Crystal record: BaCo6Ni3As5 (P63/mmc)

The starting structure is that of BaNi9As5 (P63/mmc), with the Ni on one of its sites replaced by Co.

VASP relaxed the atoms and the lattice in PBE, with PBE PAW potentials (Co, Ni_pv, As, Ba_sv_GW), a 520 eV cutoff, Gaussian smearing of 0.1 eV and 5×5×3 k-points along the computed cell's own vectors. The spins are collinear and spin–orbit coupling is left out, so no moment has an orbital part. An atom's moment is the part within a sphere round it, so the atoms' moments needn't add up to the cell's.

Computing times, on virtual CPUs of a shared Intel Xeon server
Method | k-points | Work | Runs | Total CPU time
PBE (VASP) | 5×5×3 | 1 cell of 30 atoms, relaxed | 2 | 2.4 h
A total includes any relaxation, mostly from another method's geometry, and further runs for band edges, spin states, other properties or references, whose cells and meshes can differ.

The PBE formation energy is against the pure elements, each relaxed by the same method, and has no fitted corrections. In a test on known compounds, such values lay typically 0.05 eV per atom from measured enthalpies, and over 0.18 in one case of ten. It doesn't show whether the crystal is stable against other compounds.

The crystal is hexagonal, P63/mmc (No. 194), with a = 6.920 Å, c = 10.634 Å. These and the sites are of the conventional cell, and the computed one has 30 atoms.

Element | Site | Position | Spin moment in PBE (μB)
Co | 12k | 0.5346, 0.0692, 0.1146 | 0.22
Ni | 6h | 0.2080, 0.4161, 1/4 | 0.05
As | 6h | 0.3403, 0.1701, 1/4 | −0.01
As | 4f | 1/3, 2/3, 0.0563 | 0.00
Ba | 2a | 0, 0, 0 | 0.00

Net spin moment of the 30-atom cell: PBE gives 2.57 μB
Formation energy: PBE gives −0.356 eV/atom
Volume: PBE gives 14.70 Å³ per atom

In PBE the state given has parallel spins, and no gap or one of under 0.1 eV. Its spins started with sizes of 2.5 μB on Co and 1.5 μB on Ni. The crystal was relaxed from a start with parallel spins. No other order was tried, so the true one is left open. The relaxation kept the symmetry of the atoms and their starting spins. Any distortions of under 0.02 Å were then averaged out.